Relaxed structures: Ga3P2As

Hydrostatic pressure was applied to Ga3P2As. The atoms and the lattice relaxed at each pressure.

Ga3P2As (P3m1), at 2 GPa, relaxed in PBEsol (VASP):
{"group": "P3m1", "cell": {"a": 3.865, "c": 9.468}, "sites": [["As", "1a", 0, 0, 0.2493], ["Ga", "1a", 0, 0, 0.9932], ["Ga", "1b", "1/3", "2/3", 0.6665], ["Ga", "1c", "2/3", "1/3", 0.3404], ["P", "1b", "1/3", "2/3", 0.9137], ["P", "1c", "2/3", "1/3", 0.5868]]}

Ga3P2As (P3m1), at 4 GPa, relaxed in PBEsol (VASP):
{"group": "P3m1", "cell": {"a": 3.838, "c": 9.401}, "sites": [["As", "1a", 0, 0, 0.2491], ["Ga", "1a", 0, 0, 0.9931], ["Ga", "1b", "1/3", "2/3", 0.6665], ["Ga", "1c", "2/3", "1/3", 0.3405], ["P", "1b", "1/3", "2/3", 0.9138], ["P", "1c", "2/3", "1/3", 0.5869]]}

Ga3P2As (P3m1), at 6 GPa, relaxed in PBEsol (VASP):
{"group": "P3m1", "cell": {"a": 3.812, "c": 9.339}, "sites": [["As", "1a", 0, 0, 0.2489], ["Ga", "1a", 0, 0, 0.993], ["Ga", "1b", "1/3", "2/3", 0.6666], ["Ga", "1c", "2/3", "1/3", 0.3406], ["P", "1b", "1/3", "2/3", 0.9139], ["P", "1c", "2/3", "1/3", 0.587]]}

Ga3P2As (P3m1), at 8 GPa, relaxed in PBEsol (VASP):
{"group": "P3m1", "cell": {"a": 3.789, "c": 9.282}, "sites": [["As", "1a", 0, 0, 0.2488], ["Ga", "1a", 0, 0, 0.9929], ["Ga", "1b", "1/3", "2/3", 0.6665], ["Ga", "1c", "2/3", "1/3", 0.3407], ["P", "1b", "1/3", "2/3", 0.9139], ["P", "1c", "2/3", "1/3", 0.5871]]}
